Relaxed structures: HfZrN2

In HfZrN2, every Zr atom was replaced by Ti, Ge or Nb. Each began in the structure of HfZrN2, and the atoms and the lattice relaxed within its symmetry.

HfTiN2 (C2/m), relaxed in r2SCAN (VASP):
{"group": "C2/m", "cell": {"a": 10.288, "b": 3.106, "c": 5.413, "beta": 99.99}, "sites": [["Hf", "4i", 0.1226, 0.5, 0.8663], ["N", "2a", 0, 0, 0], ["N", "2d", 0, 0.5, 0.5], ["N", "4i", 0.2477, 0.5, 0.2507], ["Ti", "4i", 0.1337, 0, 0.3842]]}

HfGeN2 (C2/m), unstable to distortion according to a learned potential, relaxed in r2SCAN (VASP):
{"group": "C2/m", "cell": {"a": 10.855, "b": 3.194, "c": 6.714, "beta": 113.7}, "sites": [["Ge", "4i", 0.1459, 0, 0.5182], ["Hf", "4i", 0.1081, 0.5, 0.9023], ["N", "2a", 0, 0, 0], ["N", "2d", 0, 0.5, 0.5], ["N", "4i", 0.2114, 0, 0.8204]]}

HfGeN2 (C2/m), unstable to distortion according to a learned potential, relaxed in PBEsol (Quantum ESPRESSO):
{"group": "C2/m", "cell": {"a": 10.816, "b": 3.184, "c": 6.652, "beta": 113.67}, "sites": [["Ge", "4i", 0.1453, 0, 0.5133], ["Hf", "4i", 0.1078, 0.5, 0.9003], ["N", "2a", 0, 0, 0], ["N", "2d", 0, 0.5, 0.5], ["N", "4i", 0.2124, 0, 0.819]]}

HfNbN2 (C2/m), relaxed in r2SCAN (VASP):
{"group": "C2/m", "cell": {"a": 10.393, "b": 3.151, "c": 5.596, "beta": 101.23}, "sites": [["Hf", "4i", 0.1189, 0.5, 0.8627], ["N", "2a", 0, 0, 0], ["N", "2d", 0, 0.5, 0.5], ["N", "4i", 0.2481, 0, 0.7717], ["Nb", "4i", 0.1445, 0, 0.3867]]}

HfNbN2 (C2/m), relaxed in PBEsol (Quantum ESPRESSO):
{"group": "C2/m", "cell": {"a": 10.336, "b": 3.139, "c": 5.526, "beta": 100.77}, "sites": [["Hf", "4i", 0.1206, 0.5, 0.865], ["N", "2a", 0, 0, 0], ["N", "2d", 0, 0.5, 0.5], ["N", "4i", 0.2496, 0, 0.7659], ["Nb", "4i", 0.14, 0, 0.3853]]}

HfNbN2 (C2/m), held on the lattice of HfZrN2, relaxed in r2SCAN (VASP):
{"group": "C2/m", "cell": {"a": 10.655, "b": 3.21, "c": 5.599, "beta": 100.21}, "sites": [["Hf", "4i", 0.1194, 0.5, 0.8616], ["N", "2a", 0, 0, 0], ["N", "2d", 0, 0.5, 0.5], ["N", "4i", 0.2477, 0, 0.772], ["Nb", "4i", 0.1465, 0, 0.3873]]}

HfNbN2 (C2/m), held on the lattice of HfZrN2, relaxed in PBEsol (Quantum ESPRESSO):
{"group": "C2/m", "cell": {"a": 10.606, "b": 3.195, "c": 5.555, "beta": 100.11}, "sites": [["Hf", "4i", 0.1208, 0.5, 0.8642], ["N", "2a", 0, 0, 0], ["N", "2d", 0, 0.5, 0.5], ["N", "4i", 0.249, 0, 0.7663], ["Nb", "4i", 0.1421, 0, 0.3857]]}
